Relaxed structures: MgCd2Cl6

Sheets with different numbers of layers were taken from layered MgCd2Cl6, stacked as in the bulk. Each sheet stands free in vacuum, and its atoms and in-plane lattice relaxed.

MgCd2Cl6 (C2/m), relaxed in HSE06+D3 (VASP):
{"group": "C2/m", "cell": {"a": 16.188, "b": 3.783, "c": 7.428, "beta": 101.04}, "sites": [["Cd", "4i", 0.1641, 0.5, 0.3314], ["Cl", "4i", 0.0013, 0.5, 0.7728], ["Cl", "4i", 0.1574, 0, 0.0817], ["Cl", "4i", 0.1688, 0, 0.5789], ["Mg", "2a", 0, 0, 0]]}

A sheet of MgCd2Cl6 (C2/m), 1 layer, relaxed in HSE06+D3 (VASP):
9
Lattice="3.7768 0 0 -1.8884 9.8657 0 0 0 15.943" pbc="T T F"
Cl 1.888 5.464 6.513
Cl 0 2.08 6.577
Cl 0 8.881 6.587
Cd 0 6.614 7.945
Mg 0 0 7.972
Cd 1.888 3.252 7.998
Cl 1.888 0.985 9.356
Cl 0 4.402 9.43
Cl 1.888 7.786 9.366

A sheet of MgCd2Cl6 (C2/m), 1 layer, relaxed in rVV10 (our DFT code):
9
Lattice="3.7989 0 0 -1.8995 9.9227 0 0 0 15.943" pbc="T T F"
Cl 0 2.089 6.549
Cl 1.899 5.493 6.478
Cl 0 8.935 6.566
Cd 0 6.647 7.946
Mg 0 0 7.972
Cd 1.899 3.275 7.997
Cl 1.899 0.988 9.377
Cl 1.899 7.833 9.394
Cl 0 4.43 9.465

A sheet of MgCd2Cl6 (C2/m), 1 layer, relaxed in r2SCAN+D3(BJ) (our DFT code):
9
Lattice="3.7554 0 0 -1.8777 9.8087 0 0 0 15.943" pbc="T T F"
Cl 1.878 5.434 6.505
Cl 0 2.076 6.565
Cl 0 8.82 6.582
Mg 0 0 7.972
Cd 1.878 3.24 7.991
Cd 0 6.569 7.952
Cl 1.878 0.988 9.361
Cl 0 4.375 9.438
Cl 1.878 7.732 9.378

A sheet of MgCd2Cl6 (C2/m), 2 layers, relaxed in HSE06+D3 (VASP):
18
Lattice="3.7798 0 0 -1.8899 9.8723 0 0 0 21.7412" pbc="T T F"
Cl 1.89 5.471 6.392
Cl 0 2.081 6.462
Cl 0 8.89 6.474
Cd 0 6.62 7.824
Mg 0 0.002 7.857
Cd 1.89 3.256 7.879
Cl 1.89 0.989 9.235
Cl 1.89 7.791 9.244
Cl 0 4.407 9.297
Cl 0 0.02 12.444
Cl 1.89 3.437 12.506
Cl 0 6.508 12.497
Cd 1.89 1.171 13.863
Mg 0 4.425 13.884
Cd 1.89 7.679 13.917
Cl 0 2.346 15.28
Cl 1.89 5.409 15.267
Cl 0 8.827 15.349

A sheet of MgCd2Cl6 (C2/m), 2 layers, relaxed in rVV10 (our DFT code):
18
Lattice="3.8025 0 0 -1.9012 9.9309 0 0 0 21.7412" pbc="T T F"
Cl 0 2.084 6.523
Cl 1.901 5.503 6.454
Cl 0 8.941 6.554
Cd 0 6.651 7.93
Mg 0 0 7.956
Cd 1.901 3.278 7.963
Cl 1.901 0.996 9.355
Cl 0 4.428 9.425
Cl 1.901 7.838 9.377
Cl 0 0.025 12.316
Cl 1.901 3.457 12.386
Cl 0 6.546 12.364
Cd 1.901 1.175 13.778
Mg 0 4.453 13.786
Cd 1.901 7.733 13.811
Cl 0 2.369 15.218
Cl 1.901 5.443 15.187
Cl 0 8.881 15.287

A sheet of MgCd2Cl6 (C2/m), 2 layers, relaxed in r2SCAN+D3(BJ) (our DFT code):
18
Lattice="3.7575 0 0 -1.8788 9.8135 0 0 0 21.7412" pbc="T T F"
Cl 0 2.072 6.522
Cl 1.879 5.441 6.463
Cl 0 8.824 6.55
Mg 0 0 7.936
Cd 1.879 3.242 7.942
Cd 0 6.571 7.916
Cl 1.879 0.994 9.318
Cl 1.879 7.735 9.339
Cl 0 4.374 9.381
Cl 0 0.027 12.36
Cl 1.879 3.406 12.423
Cl 0 6.478 12.403
Cd 1.879 1.158 13.799
Mg 0 4.4 13.805
Cd 1.879 7.643 13.826
Cl 0 2.328 15.219
Cl 1.879 5.389 15.192
Cl 0 8.773 15.278

A sheet of MgCd2Cl6 (C2/m), 3 layers, relaxed in HSE06+D3 (VASP):
27
Lattice="3.7858 0 0 -1.8929 9.8878 0 0 0 27.5394" pbc="T T F"
Cl 1.893 5.48 6.397
Cl 0 2.079 6.462
Cl 0 8.902 6.479
Cd 0 6.629 7.826
Mg 0 0 7.858
Cd 1.893 3.258 7.873
Cl 1.893 0.99 9.228
Cl 1.893 7.802 9.24
Cl 0 4.409 9.285
Cl 0 0.031 12.336
Cl 1.893 3.442 12.403
Cl 0 6.513 12.378
Cd 1.893 1.175 13.757
Mg 0 4.434 13.77
Cd 1.893 7.693 13.782
Cl 1.893 5.425 15.136
Cl 0 2.354 15.161
Cl 0 8.836 15.203
Cl 1.893 1.065 18.299
Cl 0 4.458 18.254
Cl 1.893 7.877 18.311
Cd 0 2.238 19.713
Cd 1.893 5.61 19.667
Mg 0 8.867 19.682
Cl 1.893 3.387 21.143
Cl 0 6.788 21.078
Cl 1.893 9.853 21.061

A sheet of MgCd2Cl6 (C2/m), 3 layers, relaxed in rVV10 (our DFT code):
27
Lattice="3.803 0 0 -1.9015 9.9321 0 0 0 27.5394" pbc="T T F"
Cl 1.901 5.504 6.428
Cl 0 2.084 6.496
Cl 0 8.941 6.528
Mg 0 0 7.928
Cd 1.901 3.278 7.935
Cd 0 6.651 7.905
Cl 1.901 0.996 9.327
Cl 0 4.427 9.399
Cl 1.901 7.838 9.351
Cl 0 0.031 12.291
Cl 0 6.54 12.338
Cl 1.901 3.457 12.373
Cd 1.901 1.173 13.762
Mg 0 4.453 13.77
Cd 1.901 7.734 13.778
Cl 0 2.367 15.202
Cl 1.901 5.45 15.167
Cl 0 8.876 15.248
Cl 0 4.48 18.141
Cl 1.901 1.069 18.188
Cl 1.901 7.911 18.212
Cd 0 2.256 19.635
Cd 1.901 5.629 19.604
Mg 0 8.907 19.611
Cl 0 6.823 21.044
Cl 1.901 9.898 21.012
Cl 1.901 3.403 21.111

A sheet of MgCd2Cl6 (C2/m), 3 layers, relaxed in r2SCAN+D3(BJ) (our DFT code):
27
Lattice="3.7586 0 0 -1.8793 9.8158 0 0 0 27.5394" pbc="T T F"
Cl 1.879 5.443 6.437
Cl 0 2.072 6.494
Cl 0 8.826 6.523
Mg 0 0 7.909
Cd 1.879 3.242 7.914
Cd 0 6.572 7.889
Cl 1.879 0.994 9.289
Cl 1.879 7.737 9.311
Cl 0 4.373 9.352
Cl 0 0.032 12.319
Cl 1.879 3.407 12.391
Cl 0 6.475 12.36
Cd 1.879 1.158 13.763
Mg 0 4.401 13.77
Cd 1.879 7.644 13.777
Cl 1.879 5.396 15.149
Cl 0 2.328 15.179
Cl 0 8.771 15.22
Cl 1.879 1.066 18.228
Cl 0 4.429 18.187
Cl 1.879 7.808 18.25
Cd 1.879 5.561 19.626
Mg 0 8.802 19.631
Cd 0 2.231 19.651
Cl 0 6.731 21.045
Cl 1.879 9.793 21.016
Cl 1.879 3.36 21.103
